Relaxed structures: Cu4Hg2SiGeS4Se4

Hydrostatic pressure was applied to Cu4Hg2SiGeS4Se4. The atoms and the lattice relaxed at each pressure.

Cu4Hg2SiGeS4Se4 (P1), relaxed in HSE06 (VASP):
16
Lattice="6.0545 -2.8131 0.0053 3.4934 2.8122 5.0263 -2.563 -5.6311 5.0266" pbc="T T T"
Cu 2.307 -0.03 1.424
S 6.517 -1.562 2.034
Si 4.775 -2.722 2.519
S 3.037 -1.555 3.009
Cu 1.191 -2.816 3.619
Se 5.485 -4.021 4.275
Hg 3.48 -5.614 5.017
Hg 3.509 0.016 5.046
Se 1.455 -4.059 5.723
Se 7.563 -1.206 5.784
Cu 5.821 -2.82 6.416
S 4.027 -1.522 7.045
Ge 2.206 -2.732 7.539
S 6.438 -4.338 8.031
Cu 4.661 -5.667 8.659
Se 2.954 -4.058 9.357

Cu4Hg2SiGeS4Se4 (P1), relaxed in PBEsol (VASP):
16
Lattice="5.972 -2.7903 -0.0146 3.4303 2.7914 4.9717 -2.5425 -5.5808 4.985" pbc="T T T"
Cu 2.266 -0.037 1.404
S 6.473 -1.537 2.003
Si 4.704 -2.693 2.482
S 2.941 -1.526 2.965
Cu 1.171 -2.797 3.583
Se 5.434 -3.999 4.249
Hg 3.41 -5.571 4.954
Hg 3.446 0.019 4.985
Se 1.379 -4.034 5.636
Se 7.406 -1.203 5.68
Cu 5.714 -2.8 6.341
S 4.012 -1.48 6.974
Ge 2.158 -2.692 7.461
S 6.267 -4.285 7.926
Cu 4.57 -5.623 8.557
Se 2.93 -4.031 9.293

Cu4Hg2SiGeS4Se4 (P1), at 2 GPa, relaxed in HSE06 (VASP):
16
Lattice="5.9888 -2.7901 -0.0039 3.4479 2.7892 4.9738 -2.5428 -5.5853 4.9834" pbc="T T T"
Cu 2.28 -0.033 1.408
S 6.451 -1.548 2.002
Si 4.718 -2.699 2.489
S 2.992 -1.537 2.98
Cu 1.173 -2.792 3.584
Se 5.427 -3.991 4.232
Hg 3.435 -5.567 4.97
Hg 3.462 0.022 4.992
Se 1.421 -4.026 5.663
Se 7.46 -1.198 5.713
Cu 5.747 -2.804 6.345
S 3.981 -1.505 6.97
Ge 2.172 -2.707 7.465
S 6.349 -4.3 7.95
Cu 4.6 -5.629 8.567
Se 2.92 -4.027 9.268

Cu4Hg2SiGeS4Se4 (P1), at 2 GPa, relaxed in PBEsol (VASP):
16
Lattice="5.9188 -2.7676 -0.0219 3.3932 2.7681 4.9247 -2.5258 -5.5351 4.9459" pbc="T T T"
Cu 2.238 -0.047 1.396
S 6.415 -1.523 1.969
Si 4.658 -2.669 2.456
S 2.908 -1.513 2.948
Cu 1.161 -2.785 3.549
Se 5.394 -3.972 4.204
Hg 3.376 -5.509 4.913
Hg 3.406 0.039 4.934
Se 1.346 -4.003 5.591
Se 7.319 -1.195 5.623
Cu 5.651 -2.791 6.276
S 3.969 -1.468 6.896
Ge 2.13 -2.664 7.394
S 6.201 -4.247 7.861
Cu 4.525 -5.588 8.476
Se 2.906 -3.997 9.207

Cu4Hg2SiGeS4Se4 (P1), at 2 GPa, relaxed in r2SCAN (VASP):
16
Lattice="5.9441 -2.7913 -0.0291 3.4019 2.7918 4.9513 -2.5425 -5.5825 4.9797" pbc="T T T"
Cu 2.251 -0.034 1.397
S 6.423 -1.545 1.988
Si 4.677 -2.695 2.466
S 2.934 -1.538 2.947
Cu 1.154 -2.8 3.562
Se 5.397 -3.991 4.213
Hg 3.389 -5.564 4.938
Hg 3.41 0.024 4.96
Se 1.364 -4.026 5.629
Se 7.362 -1.195 5.664
Cu 5.674 -2.806 6.316
S 3.959 -1.496 6.946
Ge 2.129 -2.699 7.436
S 6.237 -4.297 7.893
Cu 4.529 -5.622 8.53
Se 2.885 -4.024 9.252

Cu4Hg2SiGeS4Se4 (P1), at 4 GPa, relaxed in HSE06 (VASP):
16
Lattice="5.9336 -2.7699 -0.0134 3.4082 2.769 4.9274 -2.5277 -5.5455 4.9471" pbc="T T T"
Cu 2.251 -0.039 1.398
S 6.393 -1.534 1.969
Si 4.671 -2.679 2.461
S 2.954 -1.526 2.957
Cu 1.16 -2.781 3.551
Se 5.384 -3.966 4.189
Hg 3.397 -5.514 4.928
Hg 3.42 0.033 4.942
Se 1.384 -4 5.615
Se 7.371 -1.191 5.651
Cu 5.682 -2.792 6.283
S 3.938 -1.493 6.899
Ge 2.14 -2.684 7.4
S 6.273 -4.266 7.882
Cu 4.546 -5.595 8.488
Se 2.89 -3.999 9.189

Cu4Hg2SiGeS4Se4 (P1), at 4 GPa, relaxed in PBEsol (VASP):
16
Lattice="5.87 -2.7486 -0.0335 3.3551 2.7485 4.8794 -2.5143 -5.4961 4.9122" pbc="T T T"
Cu 2.211 -0.062 1.386
S 6.359 -1.515 1.927
Si 4.613 -2.647 2.429
S 2.878 -1.501 2.937
Cu 1.149 -2.778 3.516
Se 5.355 -3.95 4.157
Hg 3.339 -5.448 4.871
Hg 3.367 0.074 4.885
Se 1.308 -3.977 5.549
Se 7.227 -1.19 5.57
Cu 5.584 -2.788 6.218
S 3.923 -1.454 6.817
Ge 2.1 -2.638 7.329
S 6.134 -4.219 7.801
Cu 4.477 -5.567 8.397
Se 2.885 -3.968 9.121

Cu4Hg2SiGeS4Se4 (P1), at 4 GPa, relaxed in r2SCAN (VASP):
16
Lattice="5.8958 -2.7719 -0.038 3.3664 2.7721 4.9059 -2.5287 -5.5423 4.9423" pbc="T T T"
Cu 2.225 -0.043 1.39
S 6.37 -1.532 1.953
Si 4.635 -2.674 2.438
S 2.903 -1.528 2.928
Cu 1.14 -2.786 3.532
Se 5.36 -3.965 4.17
Hg 3.356 -5.509 4.892
Hg 3.374 0.043 4.91
Se 1.332 -4 5.583
Se 7.281 -1.191 5.608
Cu 5.615 -2.796 6.255
S 3.919 -1.482 6.872
Ge 2.102 -2.675 7.37
S 6.173 -4.267 7.827
Cu 4.482 -5.593 8.453
Se 2.861 -3.994 9.17

Cu4Hg2SiGeS4Se4 (P1), at 8 GPa, relaxed in HSE06 (VASP):
16
Lattice="5.8346 -2.7386 -0.0377 3.3309 2.7373 4.8398 -2.5052 -5.4821 4.8841" pbc="T T T"
Cu 2.203 -0.064 1.38
S 6.285 -1.521 1.89
Si 4.581 -2.643 2.407
S 2.888 -1.507 2.929
Cu 1.133 -2.771 3.486
Se 5.307 -3.929 4.104
Hg 3.323 -5.412 4.845
Hg 3.339 0.086 4.851
Se 1.309 -3.959 5.529
Se 7.187 -1.18 5.539
Cu 5.553 -2.784 6.174
S 3.85 -1.471 6.752
Ge 2.076 -2.642 7.279
S 6.129 -4.218 7.762
Cu 4.444 -5.558 8.33
Se 2.84 -3.954 9.034

Cu4Hg2SiGeS4Se4 (P1), at 8 GPa, relaxed in PBEsol (VASP):
16
Lattice="5.655 -2.6774 -0.277 3.0296 2.6757 4.7165 -2.623 -5.3518 4.9936" pbc="T T T"
Cu 1.919 -0.308 1.246
S 6.037 -1.458 1.484
Si 4.35 -2.485 2.23
S 2.688 -1.424 2.975
Cu 6.765 -0.334 3.226
Cu 1.155 -2.951 3.473
Se 5.218 -3.889 3.795
Hg 3.04 -4.889 4.714
Hg 3.02 0.516 4.721
Se 6.494 -1.208 5.381
Se 0.836 -3.914 5.581
Cu 4.908 -2.977 5.927
S 3.469 -1.374 6.44
Ge 1.712 -2.453 7.204
S 5.585 -4.084 7.689
Se 2.605 -3.912 8.824

Cu4Hg2SiGeS4Se4 (P1), at 8 GPa, relaxed in r2SCAN (VASP):
16
Lattice="5.8119 -2.7378 -0.076 3.2866 2.7378 4.8061 -2.5247 -5.4745 4.8815" pbc="T T T"
Cu 2.172 -0.098 1.365
S 6.268 -1.531 1.829
Si 4.552 -2.631 2.373
S 2.85 -1.51 2.919
Cu 1.132 -2.799 3.464
Se 5.307 -3.935 4.054
Hg 3.278 -5.35 4.803
Hg 3.29 0.16 4.806
Se 1.23 -3.96 5.512
Se 7.079 -1.185 5.487
Cu 5.463 -2.805 6.128
S 3.813 -1.454 6.686
Ge 2.024 -2.609 7.241
S 6.029 -4.214 7.711
Cu 4.384 -5.582 8.266
Se 2.819 -3.952 8.979
